Relaxed structures: MgCu2SnSSe3

In MgCu2SnSSe3, every S atom was replaced by O or Te. Each began in the structure of MgCu2SnSSe3, and the atoms and the lattice relaxed within its symmetry.

MgCu2SnSSe3 (Cm), relaxed in SOGGA11-X (VASP):
{"group": "Cm", "cell": {"a": 8.147, "b": 8.181, "c": 7.0, "beta": 125.36}, "sites": [["Cu", "4b", 0.4984, 0.2629, 0.0001], ["Mg", "2a", 0.0166, 0.5, 0.5214], ["S", "2a", 0.3886, 0.5, 0.7677], ["Se", "2a", 0.3831, 0, 0.7794], ["Se", "4b", 0.3724, 0.2514, 0.2485], ["Sn", "2a", 0.0013, 0, 0.5128]]}

MgCu2SnOSe3 (Cm), relaxed in PBEsol (our DFT code):
{"group": "Cm", "cell": {"a": 7.85, "b": 7.789, "c": 6.543, "beta": 126.21}, "sites": [["Cu", "4b", 0.494, 0.2884, 0.9831], ["Mg", "2a", 0.0678, 0.5, 0.5735], ["O", "2a", 0.3757, 0.5, 0.7484], ["Se", "2a", 0.3861, 0, 0.8031], ["Se", "4b", 0.3667, 0.2394, 0.2317], ["Sn", "2a", 0.4803, 0.5, 0.5239]]}

MgCu2SnTeSe3 (Cm), relaxed in PBEsol (our DFT code):
{"group": "Cm", "cell": {"a": 8.309, "b": 8.31, "c": 7.091, "beta": 125.42}, "sites": [["Cu", "4b", 0.0119, 0.263, 0.0206], ["Mg", "2a", 0.0088, 0, 0.4901], ["Se", "2a", 0.3886, 0, 0.7865], ["Se", "4b", 0.3652, 0.2468, 0.2291], ["Sn", "2a", 0.4943, 0, 0.5067], ["Te", "2a", 0.4013, 0.5, 0.7958]]}

MgCu2SnTeSe3 (Cm), relaxed in SOGGA11-X (VASP):
{"group": "Cm", "cell": {"a": 8.463, "b": 8.395, "c": 7.24, "beta": 125.32}, "sites": [["Cu", "4b", 0.4901, 0.2369, 0.9802], ["Mg", "2a", 0.4898, 0.5, 0.5067], ["Se", "2a", 0.1156, 0.5, 0.2335], ["Se", "4b", 0.128, 0.256, 0.755], ["Sn", "2a", 0.0034, 0.5, 0.4939], ["Te", "2a", 0.1076, 0, 0.217]]}
